K2PbW2O8 (R-3m)

This crystal was built from Tl2PbMo2O8 (R-3m) by replacing Tl by K, then replacing Mo by W.

The geometry is from HSE06 (VASP, 520 eV cutoff) under symmetry constraints. Single-point runs followed with G0W0@r2SCAN (VASP). Values from r2SCAN (VASP) follow a separate relaxation.

Computing times, on virtual CPUs of a shared Intel Xeon server
Method | k-points | One run
HSE06 (VASP) | 3×3×3 | 20 min on 16 CPUs
r2SCAN (VASP) | 6×6×6 | 3.9 min on 4 CPUs
r2SCAN+rVV10 (VASP) | 6×6×6 | 8.1 min on 2 CPUs
DD-PBE0 (VASP) | 3×3×3 | 9.3 min on 16 CPUs
G0W0@r2SCAN (VASP) | 2×2×2 | 6.5 min on 16 CPUs
evGW@r2SCAN (VASP) | 2×2×2 | 27 min on 16 CPUs
G0W0+BSE (VASP) | 5×5×5 | 23 min on 16 CPUs
One run is the wall time to compute the 13-atom cell from scratch, at fixed geometry with those k-points, plus any analysis of its bands, orbitals and charges, which differs between methods. One run of DD-PBE0 (VASP) leaves out the run for its permittivity. Semilocal runs correct the energies, forces and stresses of HSE06 (VASP) for a coarse k-mesh, and a single run's time leaves them out. The time of a method with +BSE in its name includes its semilocal bands and screening, but not the run whose gap it borrows.

The G0W0@r2SCAN gap is rough, as its basis and k-mesh aren't fully converged. Spin-orbit coupling is left out of the properties listed below, though the crystal holds Pb and W. The HSE06 k-mesh is coarse, which can put its gap about 0.05 eV off.

The crystal is trigonal (R-3m). Its primitive cell in fractional coordinates:
a, b, c = 6.12, 6.12, 7.812 Å; α, β, γ = 113.06°, 90°, 120°
O 0.6871 0.3742 0.0613
O 0.3129 0.6258 0.9387
O 0.7444 0.0072 0.27
O 0.2556 0.9928 0.73
O 0.2628 0.5256 0.27
O 0.7372 0.4744 0.73
O 0.2628 0.0072 0.27
O 0.7372 0.9928 0.73
W 0.6032 0.2065 0.8097
W 0.3968 0.7935 0.1903
K 0.8103 0.6205 0.4308
K 0.1897 0.3795 0.5692
Pb 0 0 0

At 0 K, the machine-learned potential PET-MAD-S 1.6 finds it unstable, with imaginary vibration at the zone centre (down to 40i cm⁻¹).

Property | Method and value
Band gap (eV) | HSE06 gives 5.13, G0W0@r2SCAN gives 5.58, r2SCAN gives 4.26
Formation energy (eV/atom) | HSE06 gives −2.051, r2SCAN gives −2.227
Volume per atom (Å³) | HSE06 gives 17.39, r2SCAN gives 16.91
Harmonic-mean electron mass (m_e) | HSE06 gives 1.455, r2SCAN gives 1.589

In HSE06 the gap is indirect. evGW@r2SCAN tends to overestimate gaps. The self-consistent evGW@r2SCAN in the program VASP gives a band gap of 6.22 eV. Excitons were added by the Bethe-Salpeter equation (G0W0+BSE, in VASP), on PBEsol bands moved rigidly to the gap of G0W0@r2SCAN. In tests, such excitons' binding energies lay up to 35% above those of published calculations. The ions are held still. In a polar crystal their screening weakens the real binding, at times severalfold if it is well under 1 eV. The equation's k-mesh and limited bands can put its refractive index 5% off, or 10% near the absorption edge. Too narrow a borrowed gap puts the excitons too low by as much, and an index too high. In G0W0+BSE, the lowest direct exciton's binding energy is 1.07 eV, the lowest bright exciton's energy is 4.68 eV and the mean refractive index at 589 nm is 1.96. The binding energy counts from the smallest direct gap, and that exciton is dark or weak.